Relaxed structures from a DFT study of interstitial C in GeO2 (P3121)

They can include metastable forms and reference structures, such as a clean host or a free molecule. Learned potentials proposed many of the starting structures, and made any amorphous part.

A periodic cell (CGe54O108), relaxed in r2SCAN:
163
Lattice="7.4813 -4.3193 -11.3487 0 8.6387 -11.3487 7.4813 4.3193 11.3487" pbc="T T T"
O 8.107 5.807 -18.282
O 8.045 2.63 -17.495
Ge 6.377 2.379 -16.996
O 5.742 3.947 -16.506
O 6.183 1.334 -15.586
O 3.636 5.616 -15.585
O 8.758 5.696 -15.511
Ge 7.221 0.001 -15.096
Ge 4.725 4.318 -15.106
Ge 9.766 4.317 -15.097
O 8.72 2.975 -14.662
O 6.173 7.315 -14.624
O 11.193 7.311 -14.631
O 8.248 0.377 -13.71
O 5.74 4.699 -13.709
O 10.784 4.668 -13.698
Ge 8.888 1.945 -13.237
Ge 6.361 6.272 -13.213
Ge 11.382 6.256 -13.225
O 5.559 1.736 -12.734
O 3.062 6.045 -12.735
O 8.031 6.023 -12.72
O 8.068 2.728 -11.884
O 5.536 7.002 -11.83
O 10.547 6.952 -11.834
Ge 6.394 2.516 -11.387
Ge 8.874 6.722 -11.338
Ge 3.863 6.768 -11.337
O 8.362 -0.259 -10.949
O 10.763 3.981 -10.854
O 5.721 4.069 -10.899
O 3.208 8.333 -10.862
O 8.238 8.291 -10.86
O 13.229 8.287 -10.835
O 6.302 1.493 -9.959
O 8.689 -2.879 -9.914
O 11.197 1.355 -9.937
O 3.681 5.723 -9.922
O 8.695 5.666 -9.934
O 13.675 5.675 -9.93
Ge 7.35 0.131 -9.548
Ge 9.75 4.344 -9.452
Ge 4.729 4.384 -9.465
Ge 12.166 8.6 -9.457
Ge 7.238 8.658 -9.451
Ge 2.226 8.71 -9.441
O 4.916 -1.094 -9.048
O 3.698 3.04 -8.991
O 8.714 3.01 -8.968
O 6.199 7.324 -8.963
O 11.149 7.254 -8.964
O 1.178 7.384 -8.945
C 6.093 -1.192 -8.813
O 8.349 0.394 -8.105
O 5.751 4.707 -8.061
O 3.273 9.038 -8.057
O 10.743 4.668 -8.028
O 13.182 8.912 -8.037
O 8.242 9.017 -8.044
Ge 3.857 1.995 -7.577
Ge 8.925 1.96 -7.562
Ge 1.386 6.296 -7.565
Ge 6.391 6.269 -7.562
Ge 11.372 6.235 -7.536
Ge 6.437 -2.551 -7.428
O 5.525 1.688 -7.095
O 10.59 1.727 -7.054
O 8.062 6.026 -7.067
O 3.063 6.061 -7.083
O 13.042 5.991 -7.045
O 10.568 -1.669 -6.153
O 8.051 2.615 -6.176
O 3.064 2.694 -6.16
O 5.568 6.957 -6.159
O 13.068 2.648 -6.13
O 10.555 6.949 -6.143
O 5.586 -1.857 -6.027
Ge 1.398 2.415 -5.664
Ge 6.373 2.378 -5.704
Ge 3.892 6.729 -5.676
Ge 8.877 6.722 -5.662
Ge 3.879 -1.973 -5.638
Ge 8.918 -1.966 -5.621
Ge 11.393 2.413 -5.642
O 3.275 -0.382 -5.181
O 8.212 -0.404 -5.218
O 5.754 3.949 -5.206
O 0.738 3.963 -5.157
O 10.741 3.975 -5.168
O 3.27 8.299 -5.176
O 8.243 8.29 -5.179
O 1.224 1.343 -4.272
O 6.184 1.315 -4.306
O 11.188 1.343 -4.253
O 3.706 5.658 -4.282
O 8.681 5.665 -4.261
O 6.194 9.987 -4.259
Ge 2.252 0 -3.792
Ge 7.222 -0.015 -3.804
Ge 12.229 0.014 -3.757
Ge 4.747 4.322 -3.804
Ge 9.723 4.335 -3.769
Ge 7.235 8.654 -3.774
O 3.71 2.988 -3.311
O 8.668 3.006 -3.306
O 6.186 7.324 -3.297
O 11.166 7.304 -3.275
O 8.676 11.643 -3.29
O 13.648 3.011 -3.224
O 3.261 0.362 -2.386
O 8.241 0.363 -2.412
O 5.753 4.689 -2.398
O 10.742 4.685 -2.37
O 8.244 9.017 -2.37
O 13.229 0.376 -2.346
Ge 3.913 1.925 -1.916
Ge 8.859 1.933 -1.916
Ge 6.378 6.257 -1.903
Ge 11.36 6.254 -1.87
Ge 8.871 10.588 -1.885
Ge 13.836 1.944 -1.827
O 0.555 1.717 -1.362
O 5.582 1.692 -1.417
O 10.541 1.711 -1.448
O 3.075 6.023 -1.388
O 8.056 6.034 -1.422
O 5.574 10.351 -1.388
O 3.11 2.619 -0.504
O 8.052 2.615 -0.5
O 5.574 6.946 -0.49
O 10.536 6.942 -0.468
O 8.059 11.286 -0.479
O 13 2.597 -0.408
Ge 1.436 2.439 -0.016
Ge 6.38 2.391 -0.003
Ge 11.292 2.369 0.01
Ge 3.9 6.727 0.006
Ge 8.851 6.724 -0.005
Ge 6.389 11.047 0.015
O 10.581 3.928 0.428
O 5.757 3.963 0.485
O 8.232 8.298 0.484
O 11.052 1.201 1.319
O 6.186 1.342 1.405
O 8.623 5.674 1.395
Ge 4.761 4.344 1.894
Ge 9.669 4.345 1.884
Ge 7.237 8.661 1.898
O 3.715 3.017 2.388
O 8.661 2.996 2.395
O 6.188 7.341 2.399
O 5.764 4.711 3.301
O 10.602 4.785 3.317
O 8.262 9.041 3.285
Ge 8.876 1.946 3.797
Ge 3.91 1.963 3.79
Ge 6.385 6.281 3.799
O 5.581 1.725 4.282
O 10.547 1.694 4.285
O 8.059 6.05 4.279
O 8.068 2.641 5.208
Ge 6.393 2.412 5.695
O 5.764 3.978 6.191

A periodic cell (CGe54O108, charge +1, atomic moments summing to 0.8 μB), relaxed in r2SCAN:
163
Lattice="7.4813 -4.3193 -11.3487 0 8.6387 -11.3487 7.4813 4.3193 11.3487" pbc="T T T"
O 8.106 5.868 -18.302
O 8.037 2.652 -17.504
Ge 6.374 2.38 -17
O 5.744 3.97 -16.537
O 6.178 1.347 -15.584
O 3.639 5.621 -15.6
O 8.726 5.667 -15.541
Ge 7.209 0.002 -15.099
Ge 4.725 4.319 -15.12
Ge 9.754 4.302 -15.104
O 8.691 2.977 -14.657
O 6.162 7.299 -14.639
O 11.175 7.303 -14.63
O 8.23 0.367 -13.705
O 5.736 4.687 -13.721
O 10.755 4.664 -13.698
Ge 8.878 1.935 -13.246
Ge 11.366 6.246 -13.226
Ge 6.357 6.262 -13.22
O 5.535 1.717 -12.736
O 3.06 6.038 -12.745
O 8.029 6.016 -12.734
O 8.054 2.679 -11.866
O 10.538 6.943 -11.827
O 5.537 6.979 -11.831
Ge 6.37 2.502 -11.401
Ge 8.861 6.71 -11.34
Ge 3.861 6.751 -11.343
O 8.313 -0.329 -10.938
O 5.718 4.043 -10.881
O 10.74 3.967 -10.857
O 3.216 8.319 -10.857
O 8.237 8.282 -10.859
O 13.216 8.271 -10.866
O 6.289 1.455 -9.962
O 8.679 -2.918 -9.905
O 11.154 1.33 -9.949
O 8.674 5.648 -9.939
O 3.668 5.703 -9.933
O 13.66 5.673 -9.931
Ge 7.444 0.218 -9.534
Ge 9.735 4.332 -9.456
Ge 4.717 4.374 -9.457
Ge 7.227 8.647 -9.457
Ge 12.15 8.577 -9.502
Ge 2.233 8.675 -9.434
O 4.981 -1.04 -9.012
O 3.689 3.025 -8.987
O 8.711 2.981 -8.961
O 6.186 7.319 -8.964
O 11.141 7.26 -8.955
O 1.176 7.358 -8.945
C 6.116 -1.164 -8.779
O 8.358 0.399 -8.055
O 5.743 4.699 -8.059
O 13.21 8.923 -8.099
O 8.246 9.009 -8.055
O 10.728 4.662 -8.033
O 3.255 9.028 -8.041
Ge 3.839 1.988 -7.568
Ge 1.382 6.278 -7.558
Ge 6.382 6.263 -7.562
Ge 8.937 1.994 -7.516
Ge 11.357 6.226 -7.533
Ge 6.413 -2.642 -7.315
O 5.516 1.678 -7.093
O 3.056 6.04 -7.077
O 8.054 6.019 -7.072
O 13.033 6.01 -7.053
O 10.596 1.727 -7.036
O 10.577 -1.67 -6.153
O 5.562 6.953 -6.159
O 5.543 -1.79 -6.055
O 8.034 2.625 -6.149
O 3.048 2.674 -6.149
O 13.072 2.653 -6.127
O 10.541 6.954 -6.15
Ge 1.374 2.414 -5.662
Ge 6.348 2.381 -5.693
Ge 3.888 6.72 -5.675
Ge 8.864 6.719 -5.667
Ge 3.82 -1.945 -5.633
Ge 8.941 -1.943 -5.598
Ge 11.407 2.414 -5.622
O 3.244 -0.355 -5.174
O 8.195 -0.401 -5.214
O 5.728 3.95 -5.205
O 0.729 3.972 -5.161
O 10.736 3.972 -5.163
O 3.262 8.29 -5.176
O 8.237 8.289 -5.181
O 6.16 1.311 -4.302
O 1.189 1.353 -4.261
O 3.689 5.659 -4.276
O 8.669 5.662 -4.266
O 6.189 9.981 -4.262
O 11.186 1.334 -4.246
Ge 2.223 0.019 -3.773
Ge 7.199 -0.014 -3.798
Ge 12.223 -0.005 -3.762
Ge 4.73 4.326 -3.795
Ge 9.705 4.33 -3.772
Ge 7.226 8.645 -3.776
O 3.695 2.99 -3.303
O 8.654 2.997 -3.311
O 6.175 7.319 -3.296
O 11.17 7.301 -3.299
O 8.67 11.64 -3.291
O 13.635 3.011 -3.231
O 3.246 0.369 -2.378
O 8.219 0.357 -2.408
O 5.743 4.685 -2.393
O 10.718 4.685 -2.366
O 8.241 9.009 -2.376
O 13.217 0.367 -2.349
Ge 3.91 1.929 -1.912
Ge 8.829 1.931 -1.918
Ge 6.365 6.255 -1.9
Ge 11.338 6.257 -1.885
Ge 8.868 10.579 -1.89
Ge 13.827 1.935 -1.843
O 0.545 1.695 -1.37
O 5.576 1.693 -1.411
O 10.511 1.687 -1.444
O 3.063 6.017 -1.396
O 8.042 6.032 -1.417
O 5.561 10.329 -1.399
O 3.097 2.615 -0.496
O 8.043 2.624 -0.497
O 5.558 6.942 -0.485
O 10.524 6.956 -0.483
O 8.053 11.277 -0.484
O 12.993 2.579 -0.412
Ge 1.434 2.375 -0.015
Ge 6.372 2.394 0.004
Ge 11.276 2.366 -0.018
Ge 3.886 6.716 0.004
Ge 8.841 6.739 -0.012
Ge 6.383 11.021 -0.001
O 10.64 3.936 0.471
O 5.74 3.962 0.49
O 8.224 8.307 0.492
O 6.181 1.337 1.406
O 11.092 1.254 1.357
O 8.621 5.682 1.387
Ge 4.739 4.34 1.895
Ge 9.649 4.351 1.884
Ge 7.22 8.658 1.904
O 3.694 3.011 2.393
O 8.646 2.994 2.377
O 6.171 7.336 2.397
O 5.738 4.712 3.302
O 10.611 4.768 3.308
O 8.233 9.03 3.303
Ge 3.91 1.949 3.786
Ge 8.859 1.944 3.779
Ge 6.374 6.277 3.795
O 5.581 1.716 4.277
O 10.552 1.736 4.253
O 8.048 6.038 4.279
O 8.067 2.634 5.199
Ge 6.391 2.402 5.692
O 5.757 3.968 6.184

A periodic cell (CGe54O108, charge +3, atomic moments summing to 0.8 μB), relaxed in r2SCAN:
163
Lattice="7.4813 -4.3193 -11.3487 0 8.6387 -11.3487 7.4813 4.3193 11.3487" pbc="T T T"
O 8.01 2.649 -17.492
Ge 6.327 2.429 -17.001
O 5.708 4.006 -16.531
O 6.186 1.375 -15.589
O 3.684 5.722 -15.603
O 8.624 5.712 -15.611
Ge 7.249 0.053 -15.129
Ge 4.704 4.37 -15.122
Ge 9.704 4.434 -15.103
O 8.809 3.001 -14.688
O 11.247 7.333 -14.67
O 6.202 7.381 -14.572
O 8.305 0.413 -13.758
O 10.842 4.734 -13.819
O 5.763 4.707 -13.745
Ge 8.936 1.965 -13.235
Ge 6.39 6.248 -13.203
Ge 11.45 6.302 -13.248
O 5.582 1.716 -12.757
O 3.121 6.042 -12.758
O 8.092 6.034 -12.797
O 8.077 2.675 -11.867
O 10.576 6.992 -11.882
O 5.595 6.923 -11.784
Ge 6.407 2.417 -11.366
Ge 8.91 6.732 -11.39
Ge 8.85 -2.007 -11.264
Ge 11.365 2.427 -11.259
Ge 3.913 6.683 -11.318
O 10.694 4.016 -10.878
O 8.212 8.285 -10.925
O 13.254 8.257 -10.868
O 8.322 -0.398 -10.811
O 5.767 3.97 -10.838
O 3.242 8.244 -10.838
O 6.243 1.358 -9.956
O 8.685 5.727 -9.957
O 8.7 -3.06 -9.871
O 3.691 5.63 -9.918
O 13.668 5.633 -9.925
O 11.011 1.473 -9.828
Ge 7.247 0.012 -9.462
Ge 9.704 4.383 -9.457
Ge 7.245 8.56 -9.472
Ge 12.208 8.605 -9.489
Ge 4.728 4.287 -9.447
Ge 2.221 8.517 -9.43
O 6.195 -1.312 -8.99
O 3.694 2.949 -8.963
O 6.156 7.271 -8.984
O 11.153 7.288 -9
O 8.58 3.124 -8.911
O 1.138 7.23 -8.944
Ge 11.344 0.341 -8.5
O 8.276 0.425 -8.068
O 3.334 8.783 -8.077
O 8.231 8.937 -8.065
O 13.2 8.98 -8.073
O 5.697 4.655 -8.004
O 10.706 4.699 -8.04
Ge 6.301 -2.398 -7.601
Ge 3.822 1.89 -7.563
Ge 6.354 6.231 -7.576
Ge 11.337 6.275 -7.561
Ge 8.759 2.039 -7.548
Ge 1.281 6.18 -7.528
O 7.971 -2.631 -7.077
O 10.474 1.782 -7.055
O 10.518 10.235 -7.109
O 5.489 1.654 -6.985
O 2.961 5.929 -7.024
O 8.009 6.015 -7.049
O 13.003 6.037 -7.05
O 5.453 10.084 -6.805
Ge 3.769 9.677 -6.667
O 10.422 -1.805 -6.195
O 5.505 -1.683 -6.195
O 13.025 2.651 -6.18
O 5.48 6.982 -6.212
O 10.507 6.997 -6.176
O 3.024 2.585 -6.149
O 7.977 2.586 -6.058
Ge 3.827 -1.962 -5.734
Ge 8.719 -1.88 -5.689
Ge 1.333 2.389 -5.679
Ge 6.273 2.479 -5.667
Ge 3.843 6.646 -5.71
Ge 8.837 6.776 -5.682
Ge 11.377 2.471 -5.63
O 3.108 -0.399 -5.358
O 3.271 8.389 -5.318
O 8.137 -0.285 -5.22
O 0.752 3.976 -5.197
O 10.694 4.02 -5.201
O 5.737 4.059 -5.155
O 8.162 8.325 -5.191
O 1.184 1.348 -4.255
O 11.182 1.35 -4.287
O 8.647 5.729 -4.269
O 6.063 1.357 -4.151
O 3.686 5.772 -4.193
O 6.239 10.05 -4.125
Ge 2.187 -0.047 -3.897
Ge 12.271 0.05 -3.794
Ge 9.712 4.426 -3.781
Ge 7.296 0.012 -3.703
Ge 4.781 4.474 -3.716
Ge 7.256 8.675 -3.711
O 3.879 3.014 -3.271
O 13.724 3.017 -3.28
O 8.685 3.068 -3.308
O 11.158 7.354 -3.276
O 6.182 7.367 -3.217
O 8.657 11.647 -3.247
Ge 4.661 1.52 -2.819
O 3.465 0.276 -2.691
O 8.384 0.45 -2.418
O 13.292 0.395 -2.399
O 10.736 4.737 -2.384
O 5.812 4.751 -2.335
O 8.323 8.99 -2.346
Ge 8.959 2.046 -1.905
Ge 13.945 1.95 -1.895
Ge 11.386 6.296 -1.879
Ge 8.916 10.572 -1.86
Ge 6.418 6.328 -1.808
O 5.74 1.224 -1.486
O 0.67 1.698 -1.394
O 10.609 1.774 -1.408
O 8.093 6.052 -1.371
O 5.61 10.308 -1.376
O 3.107 6.018 -1.332
O 7.982 2.73 -0.567
O 13.141 2.621 -0.469
O 3.151 2.553 -0.396
O 5.578 6.902 -0.367
O 10.595 6.968 -0.448
O 8.102 11.254 -0.45
Ge 6.411 2.118 -0.126
Ge 11.458 2.414 0.01
Ge 8.924 6.717 0.042
Ge 6.426 11.008 0.03
O 5.136 3.404 0.166
C 3.958 2.996 0.531
O 10.768 3.961 0.477
O 8.256 8.27 0.529
O 6.227 1.288 1.392
O 11.208 1.331 1.376
O 8.697 5.623 1.41
O 3.569 3.038 1.739
Ge 9.733 4.279 1.873
Ge 7.196 8.594 1.901
O 8.695 2.932 2.329
O 6.147 7.268 2.375
O 10.748 4.628 3.278
O 5.598 4.696 3.275
O 8.164 8.927 3.348
Ge 8.858 1.88 3.737
Ge 6.352 6.22 3.775
O 8.013 5.958 4.283
O 8.007 2.604 5.111
Ge 6.399 2.364 5.751
O 5.741 3.957 6.12

A periodic cell (CGe54O108, charge +2), relaxed in r2SCAN:
163
Lattice="7.4813 -4.3193 -11.3487 0 8.6387 -11.3487 7.4813 4.3193 11.3487" pbc="T T T"
O 7.964 2.631 -17.555
Ge 6.284 2.383 -17.093
O 5.647 3.954 -16.613
O 8.719 5.737 -15.882
O 3.665 5.716 -15.619
Ge 4.683 4.345 -15.185
Ge 9.686 4.392 -15.228
Ge 7.203 0.084 -15.141
O 8.642 3.075 -14.691
O 6.289 7.298 -14.689
O 11.173 7.348 -14.584
O 5.708 4.696 -13.786
O 10.657 4.711 -13.787
O 8.164 0.47 -13.714
Ge 8.886 2.023 -13.286
Ge 6.387 6.237 -13.274
Ge 11.347 6.22 -13.22
O 5.564 1.882 -12.979
O 3.084 6.049 -12.756
O 8.058 5.961 -12.786
O 8.052 2.656 -11.856
O 5.59 6.936 -11.866
O 10.525 6.831 -11.786
Ge 6.34 2.47 -11.508
Ge 8.848 6.539 -11.309
Ge 3.926 6.697 -11.347
O 13.169 8.182 -10.888
O 8.085 -0.575 -10.777
O 10.684 3.851 -10.84
O 5.817 3.971 -10.79
O 8.282 8.115 -10.778
O 3.363 8.27 -10.781
Ge 6.374 -0.485 -10.463
O 5.949 1.187 -10.326
O 8.698 -3.118 -9.963
O 8.579 5.412 -9.965
O 3.696 5.618 -9.97
O 13.678 5.606 -9.959
O 11.181 1.276 -9.94
Ge 9.63 4.096 -9.451
Ge 12.09 8.411 -9.524
Ge 4.721 4.297 -9.439
Ge 2.311 8.574 -9.402
Ge 7.253 8.568 -9.429
O 5.505 -1.254 -9.153
O 8.669 2.664 -8.959
O 3.686 2.947 -8.99
O 11.068 7.1 -8.999
O 1.252 7.253 -8.953
O 6.151 7.29 -8.931
O 13.108 8.961 -8.157
O 8.292 8.962 -8.05
O 10.603 4.492 -8.022
O 5.675 4.657 -7.999
O 3.178 9.065 -7.934
Ge 5.871 -2.314 -7.808
O 8.14 0.05 -7.773
O 7.696 -2.124 -7.627
Ge 11.267 6.065 -7.569
Ge 8.861 1.786 -7.452
Ge 3.847 1.942 -7.545
Ge 1.372 6.202 -7.536
Ge 6.341 6.22 -7.537
C 8.314 -1.095 -7.195
O 5.526 1.693 -7.07
O 12.969 5.946 -7.133
O 8.02 5.978 -7.078
O 10.509 1.476 -6.961
O 3.042 5.983 -7.033
O 5.482 -1.654 -6.241
O 13.017 2.635 -6.186
O 10.51 6.836 -6.179
O 7.996 2.547 -6.146
O 3.055 2.664 -6.142
O 5.549 6.932 -6.132
O 10.951 -1.671 -5.989
Ge 11.375 2.335 -5.654
Ge 8.833 6.667 -5.671
Ge 3.811 -1.846 -5.646
Ge 1.385 2.427 -5.639
Ge 6.308 2.377 -5.645
Ge 3.875 6.696 -5.649
Ge 9.276 -1.518 -5.479
O 10.678 3.889 -5.225
O 0.754 4.001 -5.161
O 8.246 8.249 -5.18
O 3.259 8.28 -5.216
O 3.237 -0.271 -5.142
O 5.742 3.958 -5.144
O 8.646 -0.056 -4.731
O 6.154 1.282 -4.268
O 8.64 5.6 -4.275
O 13.579 5.649 -4.337
O 6.195 9.947 -4.27
O 11.275 1.333 -4.214
O 1.187 1.404 -4.207
O 3.682 5.666 -4.229
Ge 9.712 4.295 -3.799
Ge 7.242 8.623 -3.773
Ge 12.285 -0.021 -3.741
Ge 2.234 0.071 -3.722
Ge 4.735 4.346 -3.742
Ge 7.27 0.093 -3.615
O 11.053 7.383 -3.361
O 8.696 2.952 -3.277
O 6.203 7.297 -3.274
O 8.683 11.681 -3.266
O 3.69 3.017 -3.248
O 13.648 3.072 -3.237
O 10.755 4.7 -2.428
O 8.26 9.018 -2.384
O 3.253 0.412 -2.317
O 13.204 0.41 -2.278
O 5.761 4.681 -2.346
O 8.074 0.455 -2.095
Ge 11.322 6.309 -1.99
Ge 3.93 1.971 -1.851
Ge 13.927 1.953 -1.931
Ge 6.409 6.247 -1.872
Ge 8.89 10.583 -1.895
Ge 8.878 1.989 -1.819
O 0.592 1.665 -1.39
O 5.604 1.746 -1.38
O 10.59 1.73 -1.426
O 3.055 6.003 -1.427
O 8.09 6.019 -1.404
O 5.551 10.286 -1.434
O 5.568 6.922 -0.47
O 10.589 6.915 -0.5
O 8.054 11.263 -0.492
O 3.094 2.653 -0.434
O 8.117 2.71 -0.401
O 13.039 2.705 -0.421
Ge 1.455 2.278 0.029
Ge 6.438 2.383 0.045
Ge 3.897 6.639 -0.007
Ge 8.909 6.711 -0.002
Ge 6.39 10.953 -0.029
Ge 11.262 2.304 0.076
O 5.768 3.929 0.542
O 8.271 8.272 0.491
O 10.757 3.903 0.561
O 11.054 1.129 1.352
O 6.24 1.275 1.399
O 8.694 5.654 1.399
Ge 4.759 4.295 1.935
Ge 9.695 4.323 1.935
Ge 7.242 8.6 1.891
O 8.659 2.976 2.387
O 6.204 7.26 2.366
O 3.698 2.982 2.469
O 5.755 4.663 3.347
O 10.684 4.687 3.347
O 8.223 8.956 3.317
Ge 4.034 1.906 3.832
Ge 8.878 1.905 3.776
Ge 6.396 6.241 3.793
O 5.727 1.685 4.238
O 10.585 1.777 4.232
O 8.059 6.019 4.318
O 8.141 2.584 5.231
Ge 6.458 2.38 5.705
O 5.892 3.958 6.263

A periodic cell (CGe24O48, charge +2), relaxed in r2SCAN:
73
Lattice="-4.9875 -8.6387 0 -9.9751 0 0 0 0 -11.3487" pbc="T T T"
Ge -8.476 -6.285 -11.281
Ge -11.072 -1.902 -11.327
O -3.728 -4.283 -11.1
O -9.145 -4.718 -10.851
O -6.846 -0.349 -10.836
O -1.698 -0.345 -10.753
O -13.846 -6.946 -10.075
O -6.199 -3.139 -10.113
O -11.237 -2.986 -9.949
O -8.674 -7.287 -9.831
Ge -4.896 -4.261 -9.736
C -5.029 -6.269 -9.552
Ge -12.872 -8.597 -9.485
Ge -10.203 -4.327 -9.494
Ge -2.794 -0.103 -9.393
O -3.863 -1.483 -9.086
O -11.297 -5.626 -9.031
O -8.994 -1.212 -8.992
O -5.881 -6.838 -8.95
O -11.991 -8.128 -8.066
O -4.29 -3.999 -8.109
O -9.221 -3.922 -8.079
O -2.054 -0.14 -7.763
Ge -11.239 -6.611 -7.575
Ge -3.682 -2.42 -7.584
Ge -8.687 -2.319 -7.609
O -6.991 -2.428 -7.182
O -9.62 -6.964 -7.005
O -2.072 -2.812 -6.966
Ge -6.28 -7.671 -6.652
O -4.577 -7.297 -6.719
O -7.085 -6.198 -6.169
O -12.108 -5.864 -6.244
O -9.554 -1.649 -6.22
O -4.485 -1.643 -6.222
Ge -8.778 -6.22 -5.654
Ge -1.201 -2.026 -5.673
Ge -6.171 -1.812 -5.742
Ge -3.701 -6.242 -5.565
O -4.422 -4.676 -5.237
O -9.287 -4.604 -5.206
O -1.689 -0.281 -5.213
O -6.797 -0.244 -5.241
O -6.367 -2.862 -4.329
O -8.859 -7.285 -4.229
O -11.299 -2.916 -4.175
O -13.681 -7.164 -4.067
Ge -5.334 -4.184 -3.809
Ge -12.681 -8.581 -3.746
Ge -7.727 -8.519 -3.713
Ge -10.23 -4.255 -3.743
O -11.167 -5.677 -3.3
O -3.678 -1.294 -3.338
O -8.786 -1.242 -3.29
O -6.364 -5.508 -3.249
O -11.55 -8.327 -2.403
O -6.584 -8.172 -2.429
O -9.217 -3.9 -2.358
O -4.263 -3.856 -2.432
Ge -10.83 -6.788 -1.971
Ge -6.04 -6.58 -1.893
Ge -8.604 -2.315 -1.902
Ge -3.612 -2.308 -1.882
O -4.331 -6.776 -1.456
O -9.18 -7.001 -1.399
O -6.926 -2.566 -1.445
O -1.946 -2.553 -1.382
O -4.487 -1.516 -0.56
O -11.634 -6.111 -0.524
O -9.407 -1.637 -0.481
O -6.777 -6.027 -0.38
Ge -13.329 -5.896 -0.322
Ge -6.127 -1.89 -0.036

A periodic cell (CGe24O48, charge +2), relaxed in r2SCAN:
73
Lattice="-4.9875 -8.6387 0 -9.9751 0 0 0 0 -11.3487" pbc="T T T"
Ge -6.058 -1.894 -11.314
Ge -1.585 -2.026 -11.204
C -9.509 -3.834 -10.96
O -4.162 -4.665 -10.918
O -6.835 -0.383 -10.901
O -1.817 -0.356 -10.79
O -13.76 -7.278 -9.993
O -8.719 -7.157 -9.977
O -6.27 -3.009 -9.979
O -1.872 -2.978 -9.762
Ge -5.193 -4.332 -9.516
Ge -12.764 -8.618 -9.447
Ge -7.796 -8.54 -9.34
Ge -10.581 -4.14 -9.283
O -11.334 -5.675 -8.96
O -6.241 -5.658 -9.036
O -8.835 -1.317 -8.991
O -3.934 -1.165 -8.885
O -11.728 -8.292 -8.062
O -4.249 -3.913 -8.089
O -6.702 -8.223 -8.019
O -9.402 -3.849 -8.024
Ge -6.055 -6.639 -7.58
Ge -3.701 -2.332 -7.554
Ge -11.093 -6.734 -7.547
Ge -8.673 -2.314 -7.531
O -9.398 -6.98 -7.141
O -4.391 -6.914 -7.09
O -7.008 -2.619 -7.073
O -2.013 -2.554 -7.088
O -6.918 -5.918 -6.218
O -11.88 -6.043 -6.123
O -4.519 -1.719 -6.115
O -9.48 -1.625 -6.127
Ge -8.586 -6.227 -5.757
Ge -3.6 -6.224 -5.673
Ge -6.201 -1.928 -5.663
Ge -1.194 -1.86 -5.688
O -9.327 -4.673 -5.373
O -4.233 -4.637 -5.238
O -6.87 -0.382 -5.163
O -1.821 -0.29 -5.228
O -8.777 -7.19 -4.287
O -11.315 -2.939 -4.286
O -13.813 -7.252 -4.242
O -6.404 -2.998 -4.248
Ge -10.301 -4.333 -3.958
Ge -5.275 -4.308 -3.856
Ge -7.765 -8.544 -3.802
Ge -12.739 -8.54 -3.72
O -6.237 -5.685 -3.34
O -11.298 -5.604 -3.277
O -3.869 -1.207 -3.322
O -8.864 -1.146 -3.042
O -9.107 -4.029 -2.652
O -6.663 -8.299 -2.433
O -11.604 -8.249 -2.403
O -4.29 -3.907 -2.444
Ge -8.382 -2.555 -2.163
Ge -5.851 -6.79 -2.027
Ge -3.691 -2.331 -1.996
Ge -11.002 -6.674 -1.906
O -4.178 -6.955 -1.504
O -9.3 -6.944 -1.492
O -6.86 -2.65 -1.377
O -2.011 -2.576 -1.445
O -6.62 -6.219 -0.525
O -11.758 -5.976 -0.46
O -4.392 -1.672 -0.494
Ge -8.296 -6.44 -0.162
O -9.69 -2.688 -0.227
O -8.612 -4.591 -0.059
Ge -13.465 -6.227 -0.032

A periodic cell (CGe24O48, charge +4), relaxed in r2SCAN:
73
Lattice="-4.9875 -8.6387 0 -9.9751 0 0 0 0 -11.3487" pbc="T T T"
Ge -8.681 -6.195 -11.339
Ge -1.187 -1.915 -11.317
Ge -6.169 -1.661 -11.304
O -9.431 -4.656 -10.978
O -1.858 -0.328 -10.963
O -11.675 -8.543 -10.933
C -12.493 -7.539 -10.947
O -4.236 -4.428 -10.851
O -13.456 -7.418 -10.104
O -8.817 -7.212 -9.902
O -11.313 -2.894 -9.857
O -6.328 -2.673 -9.869
Ge -7.765 -8.573 -9.511
Ge -10.264 -4.242 -9.465
Ge -5.301 -4.063 -9.439
O -11.219 -5.643 -8.971
O -6.282 -5.464 -8.988
O -3.798 -1.221 -8.9
O -8.864 -1.206 -8.664
Ge -13.363 -8.206 -8.433
O -6.554 -8.185 -8.253
O -9.15 -3.982 -8.119
O -4.198 -3.885 -8.093
O -11.71 -8.146 -7.922
Ge -6.144 -6.6 -7.658
Ge -3.515 -2.343 -7.569
Ge -10.913 -6.607 -7.539
Ge -8.545 -2.49 -7.434
O -4.309 -6.977 -7.308
O -1.837 -2.631 -7.124
O -9.28 -6.967 -7
O -6.873 -2.844 -7.014
O -11.807 -5.906 -6.166
O -6.789 -6.168 -6.074
O -4.333 -1.791 -6.1
O -9.35 -1.793 -6.015
Ge -13.443 -6.281 -5.705
Ge -5.999 -2.111 -5.655
Ge -11.068 -1.966 -5.679
Ge -8.492 -6.277 -5.587
O -6.748 -0.556 -5.308
O -4.275 -4.821 -5.17
O -1.856 -0.418 -5.243
O -9.054 -4.697 -5.113
O -13.72 -7.437 -4.432
O -8.913 -7.439 -4.151
O -6.164 -3.066 -4.156
O -11.28 -2.994 -4.25
Ge -7.718 -0.153 -3.905
Ge -5.309 -4.535 -3.769
Ge -10.136 -4.229 -3.776
Ge -2.812 -0.258 -3.795
O -6.469 -5.769 -3.323
O -11.105 -5.653 -3.32
O -3.88 -1.559 -3.283
O -8.853 -1.286 -3.227
Ge -10.314 -7.105 -2.773
O -11.49 -8.376 -2.66
O -6.836 -8.469 -2.387
O -9.148 -3.932 -2.352
O -4.224 -4.218 -2.189
Ge -6.387 -6.849 -1.904
Ge -3.688 -2.447 -1.768
Ge -8.649 -2.334 -1.822
O -4.661 -6.933 -1.484
O -9.277 -7.126 -1.391
O -2.048 -2.788 -1.271
O -6.959 -2.391 -1.323
Ge -3.922 -5.539 -0.778
O -12.333 -6.566 -0.459
O -7.001 -5.973 -0.504
O -4.491 -1.563 -0.47
O -9.491 -1.655 -0.438
